Computed properties of RhNiCu2 (P4/mmm)

RhNiCu2 was derived from RhPtCu2 (P4/mmm; itself made from Pt by substitution) by replacing Pt by Ni.

VASP relaxed the cell in PBE, with PBE PAW potentials (Ni, Cu, Rh_pv), a 500 eV cutoff, Gaussian smearing of 0.1 eV. A copy was also relaxed with the machine-learned potential SevenNet-l3i5.

Computing times, on virtual CPUs of a shared server
Method | k-points | One run
PBE (VASP) | 10×10×11 | 3.2 min on 1 CPU
SevenNet-l3i5 | n/a | under 1 s on 1 CPU
One run is the wall time to compute the 4-atom cell from scratch, at fixed geometry with those k-points, plus any analysis of its bands, orbitals and charges, which differs between methods.

In a related crystal, the spin moment per atom still moved on a denser k-mesh. The plasma energy is the unscreened one, from the bands' slopes on the Fermi surface, which was sampled on a fine grid of its own, and not on the k-mesh. It is not the plasmon's energy, which is shifted by transitions between bands. Among metals that have been measured, Drude fits to optical data mostly come within 10% of such values for simple and noble metals. They are up to about 40% lower for transition metals and their compounds, and lower still for strongly correlated ones. The mean over directions is a root mean square. Bulk RhNiCu2 was computed with parallel spins. At its relaxed geometry under PBE, the lower of two antiparallel starts ends about 20 meV per magnetic atom higher, and no other order was tried.

{"space_group": "P4/mmm (No. 123)", "abc_angstrom": [3.626, 3.626, 3.76], "angles": [90, 90, 90], "sites": [["Cu", "2f", 0, 0.5, 0], ["Rh", "1b", 0, 0, 0.5], ["Ni", "1d", 0.5, 0.5, 0.5]]}

At 0 K, SevenNet-l3i5 finds no imaginary vibration in a supercell of 32 atoms. In PBE it is unstable against its elements.

Formation energy (eV/atom): PBE gives 0.093, SevenNet-l3i5 gives 0.058
Spin moment per atom (μB): PBE gives 0.22
Volume per atom (Å³): PBE gives 12.36, SevenNet-l3i5 gives 12.15
Drude plasma energy (mean over directions), in eV: PBE gives 5.11

It has no band gap in PBE, and the states at the Fermi level are mainly Ni d and Rh d.